Relaxed structures: Pb4SeTe3

In Pb4SeTe3, every Pb atom was replaced by Cd or Sn. Each began in the structure of Pb4SeTe3, and the atoms and the lattice relaxed within its symmetry.

Pb4SeTe3 (R-3m), relaxed in r2SCAN:
{"group": "R-3m", "cell": {"a": 4.558, "c": 44.62}, "sites": [["Pb", "6c", 0, 0, 0.1237], ["Pb", "6c", 0, 0, 0.371], ["Se", "3a", 0, 0, 0], ["Te", "3b", 0, 0, 0.5], ["Te", "6c", 0, 0, 0.2525]]}

Pb4SeTe3 (R-3m), relaxed in PBEsol:
{"group": "R-3m", "cell": {"a": 4.495, "c": 44.014}, "sites": [["Pb", "6c", 0, 0, 0.1237], ["Pb", "6c", 0, 0, 0.3709], ["Se", "3a", 0, 0, 0], ["Te", "3b", 0, 0, 0.5], ["Te", "6c", 0, 0, 0.2526]]}

Cd4SeTe3 (R-3m), unstable to distortion according to a learned potential, relaxed in r2SCAN:
{"group": "R-3m", "cell": {"a": 4.222, "c": 41.689}, "sites": [["Cd", "6c", 0, 0, 0.1235], ["Cd", "6c", 0, 0, 0.371], ["Se", "3a", 0, 0, 0], ["Te", "3b", 0, 0, 0.5], ["Te", "6c", 0, 0, 0.2525]]}

Cd4SeTe3 (R-3m), unstable to distortion according to a learned potential, relaxed in PBEsol:
{"group": "R-3m", "cell": {"a": 4.16, "c": 41.288}, "sites": [["Cd", "6c", 0, 0, 0.1235], ["Cd", "6c", 0, 0, 0.3709], ["Se", "3a", 0, 0, 0], ["Te", "3b", 0, 0, 0.5], ["Te", "6c", 0, 0, 0.2524]]}

Sn4SeTe3 (R-3m), relaxed in r2SCAN:
{"group": "R-3m", "cell": {"a": 4.445, "c": 43.424}, "sites": [["Se", "3a", 0, 0, 0], ["Sn", "6c", 0, 0, 0.1237], ["Sn", "6c", 0, 0, 0.3709], ["Te", "3b", 0, 0, 0.5], ["Te", "6c", 0, 0, 0.2527]]}

Sn4SeTe3 (R-3m), held on the lattice of Pb4SeTe3, relaxed in r2SCAN:
{"group": "R-3m", "cell": {"a": 4.557, "c": 44.622}, "sites": [["Se", "3a", 0, 0, 0], ["Sn", "6c", 0, 0, 0.1237], ["Sn", "6c", 0, 0, 0.3711], ["Te", "3b", 0, 0, 0.5], ["Te", "6c", 0, 0, 0.2525]]}

Sn4SeTe3 (R-3m), held on the lattice of Pb4SeTe3, relaxed in PBEsol:
{"group": "R-3m", "cell": {"a": 4.495, "c": 44.018}, "sites": [["Se", "3a", 0, 0, 0], ["Sn", "6c", 0, 0, 0.1237], ["Sn", "6c", 0, 0, 0.3709], ["Te", "3b", 0, 0, 0.5], ["Te", "6c", 0, 0, 0.2526]]}
